Monoclinic YSc2InN4 from first principles

The starting structure is that of ScN (Fm-3m), with 1/4 of the Sc replaced by In and 1/4 of the Sc replaced by Y in one ordered arrangement.

Structure relaxed by PBEsol in the program VASP. Relaxed separately: the machine-learned potential PET-OMAD-S.

Computing times, on virtual CPUs of a shared server
Method | k-points | One run
PBEsol (VASP) | 7×4×7 | 4 min on 8 CPUs
PET-OMAD-S | n/a | under 1 s on 1 CPU
One run is the wall time to compute the 16-atom cell from scratch, at fixed geometry with those k-points, plus any analysis of its bands, orbitals and charges, which differs between methods.

Band gap (eV): PBEsol gives 0.68
Formation energy (eV/atom): PBEsol gives −1.430, PET-OMAD-S gives −1.432
Volume per atom (Å³): PBEsol gives 12.34, PET-OMAD-S gives 12.30
Bulk modulus (GPa): PET-OMAD-S gives 178
Harmonic-mean hole mass (m_e): PBEsol gives 0.41

In PBEsol the gap is nearly direct; the valence edge is mainly N p; the conduction edge is mainly Sc d and Y d.

At 0 K, PET-OMAD-S finds no imaginary vibration in a supercell of 32 atoms.

The crystal is monoclinic (Cm). Its primitive cell in extended XYZ format, in Å:
16
Lattice="0 3.2832 0 -0.5097 0 5.6682 10.6078 -1.6416 -0.0003" pbc="T T T"
N 9.161 1.642 1.84
N 6.405 0 2.482
N 3.612 1.642 3.106
N 1.078 0 3.925
N 8.857 0 4.542
N 6.158 1.642 5.303
N 3.903 0 0.411
N 1.292 1.642 1.044
Sc 5.117 1.642 1.427
Sc 2.436 0 2.108
Sc 7.642 1.642 3.542
Sc 2.152 1.642 4.974
Y 7.938 0 0.727
Y 4.873 0 4.243
In -0.483 0 5.656
In -0.219 1.642 2.847

Y has 6 N at 2.33 to 2.36 Å; Sc has 6 N at 2.21 to 2.37 Å; In has 6 N at 2.28 to 2.37 Å.